Relaxed structures: Sr2CaO3

In strained Sr2CaO3, one O atom in 12 (next to 3 Ca and 3 Sr) was replaced by H, N or F. All runs used one cell of 24 atoms, in which the atoms and the lattice normal to the strained plane relaxed.

Sr2CaO3 (P-3m1), under -2.4% of biaxial strain in the (0001) plane ({111} on the underlying cubic axes), relaxed in PBE (VASP):
{"group": "P-3m1", "cell": {"a": 3.508, "c": 8.943}, "sites": [["Ca", "1b", 0, 0, 0.5], ["O", "1a", 0, 0, 0], ["O", "2d", "1/3", "2/3", 0.6542], ["Sr", "2d", "1/3", "2/3", 0.1729]]}

H substituting for O (next to 3 Ca and 3 Sr) in Sr2CaO3 (P-3m1), under -2.4% of biaxial strain in the (0001) plane ({111} on the underlying cubic axes), 1 in 12, spin-polarized, relaxed in PBE (VASP):
{"group": "P3m1", "cell": {"a": 7.017, "c": 8.968}, "sites": [["Ca", "1c", "2/3", "1/3", 0.5012], ["Ca", "3d", 0.1727, 0.3455, 0.4931], ["H", "1a", 0, 0, 0.6531], ["O", "1b", "1/3", "2/3", 0.3474], ["O", "1c", "2/3", "1/3", 0.9992], ["O", "3d", 0.001, 0.5005, 0.6527], ["O", "3d", 0.1661, 0.3321, 0.9991], ["O", "3d", 0.3303, 0.1651, 0.3503], ["Sr", "1a", 0, 0, 0.1729], ["Sr", "1b", "1/3", "2/3", 0.8274], ["Sr", "3d", 0.3398, 0.1699, 0.8329], ["Sr", "3d", 0.5003, 0.0006, 0.1715]]}

N substituting for O (next to 3 Ca and 3 Sr) in Sr2CaO3 (P-3m1), under -2.4% of biaxial strain in the (0001) plane ({111} on the underlying cubic axes), 1 in 12, spin-polarized, relaxed in PBE (VASP):
{"group": "P3m1", "cell": {"a": 7.017, "c": 9.008}, "sites": [["Ca", "1c", "2/3", "1/3", 0.5005], ["Ca", "3d", 0.1679, 0.3358, 0.4969], ["N", "1a", 0, 0, 0.6556], ["O", "1b", "1/3", "2/3", 0.3455], ["O", "1c", "2/3", "1/3", 0.0021], ["O", "3d", 0.1673, 0.3346, 0.0011], ["O", "3d", 0.3345, 0.1673, 0.344], ["O", "3d", 0.5001, 0.0001, 0.6539], ["Sr", "1a", 0, 0, 0.1729], ["Sr", "1b", "1/3", "2/3", 0.8258], ["Sr", "3d", 0.0002, 0.5001, 0.1728], ["Sr", "3d", 0.3358, 0.1679, 0.8305]]}

F substituting for O (next to 3 Ca and 3 Sr) in Sr2CaO3 (P-3m1), under -2.4% of biaxial strain in the (0001) plane ({111} on the underlying cubic axes), 1 in 12, spin-polarized, relaxed in PBE (VASP):
{"group": "P3m1", "cell": {"a": 7.017, "c": 8.958}, "sites": [["Ca", "1c", "2/3", "1/3", 0.5009], ["Ca", "3d", 0.1725, 0.345, 0.4937], ["F", "1a", 0, 0, 0.6515], ["O", "1b", "1/3", "2/3", 0.3474], ["O", "1c", "2/3", "1/3", 0.998], ["O", "3d", 0.0011, 0.5006, 0.653], ["O", "3d", 0.1657, 0.3315, 0.9985], ["O", "3d", 0.3305, 0.1653, 0.3503], ["Sr", "1a", 0, 0, 0.1733], ["Sr", "1b", "1/3", "2/3", 0.8278], ["Sr", "3d", 0.3397, 0.1698, 0.8331], ["Sr", "3d", 0.5003, 0.0006, 0.1718]]}
